Trigonal RbK2Nb3O9 from first principles

This crystal was built from KNbO3 (R3m) by replacing 33.3% of the K by Rb in an ordered pattern.

The geometry is from HSE06 (our DFT code, 420 eV cutoff) under symmetry constraints. Values from r2SCAN (our DFT code) and the machine-learned potential SevenNet-0+D3(BJ) follow a separate relaxation.

Computing times, on virtual CPUs of a shared AMD EPYC server
Method | k-points | One run
HSE06 (our DFT code) | 5×5×4 | 66 s on 4 CPUs
r2SCAN (our DFT code) | 5×5×4 | 58 s on 1 CPU
MVS (VASP) | 5×5×4 | not given
CAM-B3LYP (VASP) | 3×3×2 | not given
SevenNet-0+D3(BJ) | n/a | under 1 s on 1 CPU
One run is the wall time to compute the 15-atom cell from scratch, at fixed geometry with those k-points, plus any analysis of its bands, orbitals and charges, which differs between methods.

Trigonal, P3m1 (No. 156), with a = 5.704 Å, c = 7.025 Å
O 3d (0.3291, 0.1645, 0.646), 3d (0.5028, 0.0055, 0.981), 3d (0.1701, 0.3401, 0.317)
Rb 1a (0, 0, 0.998)
K 1c (2/3, 1/3, 0.335), 1b (1/3, 2/3, 0.668)
Nb 1a (0, 0, 0.515), 1c (2/3, 1/3, 0.848), 1b (1/3, 2/3, 0.183)

At 0 K, PBEsol in our DFT code finds no imaginary vibration at the zone centre.

Property | Method and value
Band gap (eV) | HSE06 gives 4.02, r2SCAN gives 2.84
Formation energy (eV/atom) | HSE06 gives −2.564, r2SCAN gives −2.751, SevenNet-0+D3(BJ) gives −2.512
Volume per atom (Å³) | HSE06 gives 13.20, r2SCAN gives 13.23, SevenNet-0+D3(BJ) gives 13.52
Bulk modulus (GPa) | SevenNet-0+D3(BJ) gives 119
Harmonic-mean electron mass (m_e) | HSE06 gives 0.925, r2SCAN gives 0.883

In HSE06 the gap is indirect. CAM-B3LYP typically makes a semiconductor's gap 2.5 eV too wide. The hybrid CAM-B3LYP in the program VASP disagrees on the band gap, giving 7.14 eV. mBJ in the program VASP has no result, as it failed a test of convergence.